Relaxed structures: MnCo2Si

In MnCo2Si, every Co atom was replaced by Fe or Ni. Each began in the structure of MnCo2Si, and the atoms and the lattice relaxed within its symmetry.

MnFe2Si (Fm-3m), spin-polarized, not the ground state, relaxed in PBE (VASP):
{"group": "Fm-3m", "cell": {"a": 5.584}, "sites": [["Fe", "8c", 0.25, 0.25, 0.25], ["Mn", "4a", 0, 0, 0], ["Si", "4b", 0, 0, 0.5]]}

MnFe2Si (Fm-3m), spin-polarized, not the ground state, relaxed in r2SCAN (VASP) (doubtful):
{"group": "Fm-3m", "cell": {"a": 5.601}, "sites": [["Fe", "8c", 0.25, 0.25, 0.25], ["Mn", "4a", 0, 0, 0], ["Si", "4b", 0, 0, 0.5]]}

MnNi2Si (Fm-3m), spin-polarized, relaxed in PBE (VASP):
{"group": "Fm-3m", "cell": {"a": 5.696}, "sites": [["Mn", "4a", 0, 0, 0], ["Ni", "8c", 0.25, 0.25, 0.25], ["Si", "4b", 0, 0, 0.5]]}

MnNi2Si (Fm-3m), spin-polarized, relaxed in LDA (Quantum ESPRESSO):
{"group": "Fm-3m", "cell": {"a": 5.556}, "sites": [["Mn", "4a", 0, 0, 0], ["Ni", "8c", 0.25, 0.25, 0.25], ["Si", "4b", 0, 0, 0.5]]}
